Relaxed structures: Sr2H3I

A uniaxial stress strained Sr2H3I along [1-100]. Positive strain is tensile. Indices refer to the conventional cell of the ordered crystal (P-3m1). The atoms and the rest of the lattice relaxed, so that the only stress is the imposed one.

Sr2H3I (P-3m1), relaxed in LDA (GPAW):
{"group": "P-3m1", "cell": {"a": 4.13, "c": 7.406}, "sites": [["H", "1b", 0, 0, 0.5], ["H", "2d", "1/3", "2/3", 0.3545], ["I", "1a", 0, 0, 0], ["Sr", "2d", "1/3", "2/3", 0.6811]]}

Sr2H3I (P-3m1), -2% uniaxial strain along [1-100], relaxed in PBE (VASP):
{"group": "C2/m", "cell": {"a": 7.211, "b": 4.283, "c": 7.741, "beta": 90.68}, "sites": [["H", "2c", 0, 0, 0.5], ["H", "4i", 0.1662, 0.5, 0.6417], ["I", "2a", 0, 0, 0], ["Sr", "4i", 0.1694, 0.5, 0.3219]]}

Sr2H3I (P-3m1), -2% uniaxial strain along [1-100], relaxed in LDA (GPAW):
{"group": "C2/m", "cell": {"a": 7.009, "b": 4.162, "c": 7.434, "beta": 90.72}, "sites": [["H", "2c", 0, 0, 0.5], ["H", "4i", 0.167, 0.5, 0.6449], ["I", "2a", 0, 0, 0], ["Sr", "4i", 0.1688, 0.5, 0.319]]}

Sr2H3I (P-3m1), -1% uniaxial strain along [1-100], relaxed in PBE (VASP):
{"group": "C2/m", "cell": {"a": 7.285, "b": 4.266, "c": 7.728, "beta": 90.34}, "sites": [["H", "2c", 0, 0, 0.5], ["H", "4i", 0.1664, 0.5, 0.6419], ["I", "2a", 0, 0, 0], ["Sr", "4i", 0.168, 0.5, 0.3218]]}

Sr2H3I (P-3m1), -1% uniaxial strain along [1-100], relaxed in LDA (GPAW):
{"group": "C2/m", "cell": {"a": 7.081, "b": 4.145, "c": 7.419, "beta": 90.37}, "sites": [["H", "2c", 0, 0, 0.5], ["H", "4i", 0.1668, 0.5, 0.6451], ["I", "2a", 0, 0, 0], ["Sr", "4i", 0.1677, 0.5, 0.319]]}

Sr2H3I (P-3m1), +1% uniaxial strain along [1-100], relaxed in PBE (VASP):
{"group": "C2/m", "cell": {"a": 7.432, "b": 4.231, "c": 7.708, "beta": 90.33}, "sites": [["H", "2c", 0, 0, 0.5], ["H", "4i", 0.167, 0.5, 0.3579], ["I", "2a", 0, 0, 0], ["Sr", "4i", 0.1653, 0.5, 0.6782]]}

Sr2H3I (P-3m1), +1% uniaxial strain along [1-100], relaxed in LDA (GPAW):
{"group": "C2/m", "cell": {"a": 7.224, "b": 4.114, "c": 7.395, "beta": 90.36}, "sites": [["H", "2c", 0, 0, 0.5], ["H", "4i", 0.1666, 0.5, 0.3543], ["I", "2a", 0, 0, 0], ["Sr", "4i", 0.1656, 0.5, 0.6812]]}

Sr2H3I (P-3m1), +2% uniaxial strain along [1-100], relaxed in PBE (VASP):
{"group": "C2/m", "cell": {"a": 7.506, "b": 4.214, "c": 7.699, "beta": 90.66}, "sites": [["H", "2c", 0, 0, 0.5], ["H", "4i", 0.1675, 0.5, 0.3578], ["I", "2a", 0, 0, 0], ["Sr", "4i", 0.1639, 0.5, 0.6782]]}

Sr2H3I (P-3m1), +2% uniaxial strain along [1-100], relaxed in LDA (GPAW):
{"group": "C2/m", "cell": {"a": 7.296, "b": 4.099, "c": 7.384, "beta": 90.72}, "sites": [["H", "2c", 0, 0, 0.5], ["H", "4i", 0.1666, 0.5, 0.3541], ["I", "2a", 0, 0, 0], ["Sr", "4i", 0.1645, 0.5, 0.6813]]}

Sr2H3I (P-3m1), +2% uniaxial strain along [1-100], other dimensions held, relaxed in PBE (VASP):
{"group": "C2/m", "cell": {"a": 7.505, "b": 4.248, "c": 7.718, "beta": 90.0}, "sites": [["H", "2c", 0, 0, 0.5], ["H", "4i", 0.1678, 0.5, 0.6419], ["I", "2a", 0, 0, 0], ["Sr", "4i", 0.1641, 0.5, 0.322]]}

Sr2H3I (P-3m1), +2% uniaxial strain along [1-100], other dimensions held, relaxed in LDA (GPAW):
{"group": "C2/m", "cell": {"a": 7.295, "b": 4.129, "c": 7.407, "beta": 90.0}, "sites": [["H", "2c", 0, 0, 0.5], ["H", "4i", 0.167, 0.5, 0.6456], ["I", "2a", 0, 0, 0], ["Sr", "4i", 0.1647, 0.5, 0.3189]]}
